Computed properties of Cd2Zn2S3Se (Amm2)

The starting structure is that of CdS (F-43m), with 1/2 of the Cd replaced by Zn and 1/4 of the S replaced by Se in one ordered arrangement.

r2SCAN: meta-GGA DFT (our DFT code), gave the structure
HSE06: hybrid DFT (VASP), at the r2SCAN geometry

Computing times, on virtual CPUs of a shared AMD EPYC server
Method | k-points | One run
r2SCAN (our DFT code) | 7×4×4 | 70 s on 1 CPU
LAK (VASP) | 7×4×4 | not given
PBE0-1/3+SOC (our DFT code) | 4×2×2 | 4.9 min on 2 CPUs
HSE06 (VASP) | 4×2×2 | not given
One run is the wall time to compute the 8-atom cell from scratch, at fixed geometry with those k-points, plus any analysis of its bands, orbitals and charges, which differs between methods. Semilocal runs correct the energies, forces and stresses of HSE06 (VASP) for a coarse k-mesh, and a single run's time leaves them out.

The formation energy's elemental references include the S8 molecule. For the thermal conductivity, force constants were fitted to randomly displaced supercells, with k-meshes of their own, for the phonons' Boltzmann equation with three-phonon, four-phonon and isotope scattering. The crystal is perfect, ordered and at its 0 K volume, and conduction and scattering by electrons are left out. With r2SCAN or PBEsol, half of about 90 measured crystals came within a fifth and nine in ten within a factor of 2, not counting the softest and most anharmonic, for which no value is given. A random alloy can conduct several times less than an ordered one, and tens of times less if its masses differ widely. A learned potential lacks long-range dipole forces, and is typically 10 to 25% from DFT. The HSE06 k-mesh is coarse, which can put its gap about 0.05 eV off.

Property | Method and value
Band gap (eV) | r2SCAN gives 1.53, HSE06 gives 2.11
Formation energy (eV/atom) | r2SCAN gives −0.861
Volume per atom (Å³) | r2SCAN gives 23.12
Mean lattice thermal conductivity at 300 K (W/(m K)) | r2SCAN gives 8.92

In r2SCAN the gap is direct; the valence edge is mainly Se p and S p; the conduction edge is mainly Cd s, Zn s and S s. PBE0-1/3 typically makes a semiconductor's gap 1.1 eV too wide. The hybrid PBE0-1/3+SOC in our DFT code disagrees on the band gap, giving 3.32 eV. LDA in the program GPAW disagrees on the band gap, giving 0.79 eV.

At 0 K, r2SCAN finds no imaginary vibration at the zone centre.

Orthorhombic, Amm2 (No. 38), with a = 3.990 Å, b = 8.035 Å, c = 11.535 Å
S 4d (0, 0.252, 0.1374), 2b (1/2, 0, 0.3619)
Zn 4e (1/2, 0.243, 0.2473)
Se 2b (1/2, 0, 0.8619)
Cd 2a (0, 0, 0.0071), 2a (0, 0, 0.4997)